Relaxed structures: InFeO3

Hydrostatic pressure was applied to InFeO3. The atoms and the lattice relaxed at each pressure.

InFeO3 (P63/mmc), spin-polarized, not the ground state, relaxed in r2SCAN:
{"group": "P6_3/mmc", "cell": {"a": 3.354, "c": 12.192}, "sites": [["Fe", "2c", "1/3", "2/3", 0.25], ["In", "2a", 0, 0, 0], ["O", "2b", 0, 0, 0.25], ["O", "4f", "1/3", "2/3", 0.0854]]}

InFeO3 (P63/mmc), spin-polarized, not the ground state, relaxed in PBEsol (doubtful):
{"group": "P6_3/mmc", "cell": {"a": 3.297, "c": 11.809}, "sites": [["Fe", "2c", "1/3", "2/3", 0.25], ["In", "2a", 0, 0, 0], ["O", "2b", 0, 0, 0.25], ["O", "4f", "1/3", "2/3", 0.089]]}

InFeO3 (P63/mmc), spin-polarized, not the ground state, relaxed in HSE06:
{"group": "P6_3/mmc", "cell": {"a": 3.349, "c": 12.174}, "sites": [["Fe", "2c", "1/3", "2/3", 0.25], ["In", "2a", 0, 0, 0], ["O", "2b", 0, 0, 0.25], ["O", "4f", "1/3", "2/3", 0.0853]]}

InFeO3 (P63/mmc), spin-polarized, not the ground state, relaxed in HSE12s:
{"group": "P6_3/mmc", "cell": {"a": 3.335, "c": 12.096}, "sites": [["Fe", "2c", "1/3", "2/3", 0.25], ["In", "2a", 0, 0, 0], ["O", "2b", 0, 0, 0.25], ["O", "4f", "1/3", "2/3", 0.0851]]}

InFeO3 (P63/mmc), at 3 GPa, spin-polarized, not the ground state, relaxed in r2SCAN:
{"group": "P6_3/mmc", "cell": {"a": 3.339, "c": 12.114}, "sites": [["Fe", "2c", "1/3", "2/3", 0.25], ["In", "2a", 0, 0, 0], ["O", "2b", 0, 0, 0.25], ["O", "4f", "1/3", "2/3", 0.0854]]}

InFeO3 (P63/mmc), at 3 GPa, spin-polarized, not the ground state, relaxed in PBEsol (doubtful):
{"group": "P6_3/mmc", "cell": {"a": 3.281, "c": 11.753}, "sites": [["Fe", "2c", "1/3", "2/3", 0.25], ["In", "2a", 0, 0, 0], ["O", "2b", 0, 0, 0.25], ["O", "4f", "1/3", "2/3", 0.0891]]}

InFeO3 (P63/mmc), at 3 GPa, spin-polarized, not the ground state, relaxed in HSE06:
{"group": "P6_3/mmc", "cell": {"a": 3.334, "c": 12.097}, "sites": [["Fe", "2c", "1/3", "2/3", 0.25], ["In", "2a", 0, 0, 0], ["O", "2b", 0, 0, 0.25], ["O", "4f", "1/3", "2/3", 0.0853]]}

InFeO3 (P63/mmc), at 6 GPa, spin-polarized, not the ground state, relaxed in r2SCAN:
{"group": "P6_3/mmc", "cell": {"a": 3.325, "c": 12.04}, "sites": [["Fe", "2c", "1/3", "2/3", 0.25], ["In", "2a", 0, 0, 0], ["O", "2b", 0, 0, 0.25], ["O", "4f", "1/3", "2/3", 0.0854]]}

InFeO3 (P63/mmc), at 6 GPa, spin-polarized, not the ground state, relaxed in PBEsol (doubtful):
{"group": "P6_3/mmc", "cell": {"a": 3.266, "c": 11.701}, "sites": [["Fe", "2c", "1/3", "2/3", 0.25], ["In", "2a", 0, 0, 0], ["O", "2b", 0, 0, 0.25], ["O", "4f", "1/3", "2/3", 0.0891]]}

InFeO3 (P63/mmc), at 6 GPa, spin-polarized, not the ground state, relaxed in HSE06:
{"group": "P6_3/mmc", "cell": {"a": 3.32, "c": 12.027}, "sites": [["Fe", "2c", "1/3", "2/3", 0.25], ["In", "2a", 0, 0, 0], ["O", "2b", 0, 0, 0.25], ["O", "4f", "1/3", "2/3", 0.0853]]}

InFeO3 (P63/mmc), at 9 GPa, spin-polarized, not the ground state, relaxed in r2SCAN:
{"group": "P6_3/mmc", "cell": {"a": 3.311, "c": 11.97}, "sites": [["Fe", "2c", "1/3", "2/3", 0.25], ["In", "2a", 0, 0, 0], ["O", "2b", 0, 0, 0.25], ["O", "4f", "1/3", "2/3", 0.0854]]}

InFeO3 (P63/mmc), at 9 GPa, spin-polarized, not the ground state, relaxed in PBEsol (doubtful):
{"group": "P6_3/mmc", "cell": {"a": 3.251, "c": 11.652}, "sites": [["Fe", "2c", "1/3", "2/3", 0.25], ["In", "2a", 0, 0, 0], ["O", "2b", 0, 0, 0.25], ["O", "4f", "1/3", "2/3", 0.0891]]}

InFeO3 (P63/mmc), at 9 GPa, spin-polarized, not the ground state, relaxed in HSE06:
{"group": "P6_3/mmc", "cell": {"a": 3.307, "c": 11.961}, "sites": [["Fe", "2c", "1/3", "2/3", 0.25], ["In", "2a", 0, 0, 0], ["O", "2b", 0, 0, 0.25], ["O", "4f", "1/3", "2/3", 0.0853]]}

InFeO3 (P63/mmc), at 12 GPa, spin-polarized, not the ground state, relaxed in r2SCAN:
{"group": "P6_3/mmc", "cell": {"a": 3.298, "c": 11.903}, "sites": [["Fe", "2c", "1/3", "2/3", 0.25], ["In", "2a", 0, 0, 0], ["O", "2b", 0, 0, 0.25], ["O", "4f", "1/3", "2/3", 0.0854]]}

InFeO3 (P63/mmc), at 12 GPa, spin-polarized, not the ground state, relaxed in PBEsol (doubtful):
{"group": "P6_3/mmc", "cell": {"a": 3.238, "c": 11.606}, "sites": [["Fe", "2c", "1/3", "2/3", 0.25], ["In", "2a", 0, 0, 0], ["O", "2b", 0, 0, 0.25], ["O", "4f", "1/3", "2/3", 0.0892]]}

InFeO3 (P63/mmc), at 12 GPa, spin-polarized, not the ground state, relaxed in HSE06:
{"group": "P6_3/mmc", "cell": {"a": 3.295, "c": 11.899}, "sites": [["Fe", "2c", "1/3", "2/3", 0.25], ["In", "2a", 0, 0, 0], ["O", "2b", 0, 0, 0.25], ["O", "4f", "1/3", "2/3", 0.0853]]}

InFeO3 (P63/mmc), at 12 GPa, spin-polarized, not the ground state, relaxed in HSE12s:
{"group": "P6_3/mmc", "cell": {"a": 3.284, "c": 11.839}, "sites": [["Fe", "2c", "1/3", "2/3", 0.25], ["In", "2a", 0, 0, 0], ["O", "2b", 0, 0, 0.25], ["O", "4f", "1/3", "2/3", 0.0851]]}
